Relaxed structures: Cs5F4Cl

Films of Cs5F4Cl were cut with (100) or (110) faces. Each has the bulk's composition, and bare surfaces. Indices refer to the conventional cell of the ordered crystal (C2/m). The in-plane lattice was held at the bulk's, and all atoms relaxed.

Cs5F4Cl (C2/m), relaxed in HSE06:
{"group": "C2/m", "cell": {"a": 14.595, "b": 4.39, "c": 11.047, "beta": 118.93}, "sites": [["Cl", "2c", 0, 0, 0.5], ["Cs", "2a", 0, 0, 0], ["Cs", "4i", 0.1091, 0.5, 0.373], ["Cs", "4i", 0.2081, 0, 0.8193], ["F", "4i", 0.0963, 0.5, 0.9025], ["F", "4i", 0.1952, 0, 0.2795]]}

The (100) surface of Cs5F4Cl (C2/m), 12.5 Å film, relaxed in HSE06:
20
Lattice="11.0567 0 0 0 4.3886 0 0 0 24.4589" pbc="T T F"
Cs 1.826 2.194 6.588
F 4.618 2.194 6.95
Cs 6.405 0 7.434
F 2.022 0 8.306
Cl 9.109 2.194 8.331
Cs 3.703 2.194 9.728
Cs 11.011 0 10.318
F 5.551 0 10.464
Cs 7.356 2.194 11.35
F 1.63 2.194 11.821
F 9.093 0 12.638
Cs 3.366 0 13.109
F 5.171 2.194 13.995
Cs 10.769 2.194 14.141
Cs 7.02 0 14.731
Cl 1.614 0 16.128
F 8.701 2.194 16.153
Cs 4.318 2.194 17.025
F 6.105 0 17.509
Cs 8.896 0 17.871

The (100) surface of Cs5F4Cl (C2/m), 12.5 Å film, relaxed in PBEsol:
20
Lattice="10.8025 0 0 0 4.3076 0 0 0 24.4589" pbc="T T F"
Cs 1.778 2.154 6.663
F 4.515 2.154 7.026
Cs 6.271 0 7.549
F 2 0 8.364
Cl 8.902 2.154 8.416
Cs 3.619 2.154 9.762
Cs 10.759 0 10.355
F 5.423 0 10.522
Cs 7.192 2.154 11.397
F 1.575 2.154 11.806
F 8.901 0 12.653
Cs 3.284 0 13.062
F 5.053 2.154 13.937
Cs 10.52 2.154 14.104
Cs 6.857 0 14.697
Cl 1.574 0 16.043
F 8.476 2.154 16.095
Cs 4.205 2.154 16.91
F 5.961 0 17.433
Cs 8.698 0 17.795

The (100) surface of Cs5F4Cl (C2/m), 12.5 Å film, relaxed in r2SCAN:
20
Lattice="10.9083 0 0 0 4.3539 0 0 0 24.4589" pbc="T T F"
Cs 1.722 2.177 6.633
F 4.525 2.177 6.968
Cs 6.295 0 7.502
Cl 9.029 2.177 8.321
F 2.036 0 8.361
Cs 3.656 2.177 9.74
Cs 10.875 0 10.353
F 5.481 0 10.532
Cs 7.269 2.177 11.391
F 1.584 2.177 11.806
F 8.995 0 12.653
Cs 3.31 0 13.068
F 5.097 2.177 13.927
Cs 10.612 2.177 14.106
Cs 6.923 0 14.718
Cl 1.549 0 16.138
F 8.542 2.177 16.098
Cs 4.284 2.177 16.957
F 6.053 0 17.491
Cs 8.857 0 17.826

The (110) surface of Cs5F4Cl (C2/m), 8.1 Å film, relaxed in HSE06:
20
Lattice="7.6173 -0.0087 0 -2.4939 9.8068 0 0 0 20.38" pbc="T T F"
Cs 4.531 5.571 6.434
F 1.106 0.979 7.018
Cl 1.31 5.503 7.43
Cs -0.143 8.486 7.496
F 4.934 3.4 7.939
Cs 6.259 0.944 8.178
F 5.14 7.238 8.617
Cs 2.372 2.594 8.863
F 1.37 9.673 9.694
Cs 6.228 4.785 10.068
Cs 2.722 7.024 10.312
F -0.037 2.145 10.686
Cs -1.039 9.224 11.517
F 3.81 4.571 11.763
Cs 5.185 1.058 12.202
F 4.017 8.409 12.441
Cs 1.476 3.332 12.884
Cl 0.023 6.315 12.95
F 2.721 1.032 13.362
Cs 4.419 6.238 13.946

The (110) surface of Cs5F4Cl (C2/m), 8.1 Å film, relaxed in PBEsol:
20
Lattice="7.4809 -0.0005 0 -2.4389 9.5542 0 0 0 20.38" pbc="T T F"
Cs 4.449 5.465 6.503
F 1.133 1.026 7.074
Cl 1.281 5.335 7.488
Cs -0.104 8.291 7.51
F 4.878 3.33 7.988
Cs 6.191 0.898 8.237
F 5.042 7.137 8.65
Cs 2.379 2.541 8.967
F 1.358 9.424 9.698
Cs 6.159 4.703 10.06
Cs 2.644 6.814 10.32
F -0.036 2.094 10.682
Cs -1.057 8.977 11.413
F 3.761 4.381 11.73
Cs 5.05 1.065 12.143
F 3.924 8.187 12.392
Cs 1.425 3.227 12.87
Cl 0.04 6.183 12.893
F 2.628 0.937 13.306
Cs 4.353 6.053 13.877

The (110) surface of Cs5F4Cl (C2/m), 8.1 Å film, relaxed in r2SCAN:
20
Lattice="7.5575 0.0072 0 -2.454 9.6336 0 0 0 20.38" pbc="T T F"
Cs 4.581 5.511 6.486
F 1.174 1.093 7.065
Cl 1.288 5.379 7.403
Cs -0.062 8.407 7.43
F 4.959 3.359 8.017
Cs 6.287 0.882 8.246
F 5.129 7.262 8.662
Cs 2.434 2.594 9.026
F 1.382 9.501 9.675
Cs 6.247 4.764 10.085
Cs 2.658 6.861 10.295
F -0.035 2.117 10.705
Cs -1.087 9.024 11.354
F 3.775 4.363 11.718
Cs 5.071 1.109 12.134
F 3.945 8.266 12.363
Cs 1.409 3.211 12.95
Cl 0.059 6.239 12.978
F 2.626 0.892 13.315
Cs 4.323 6.114 13.894
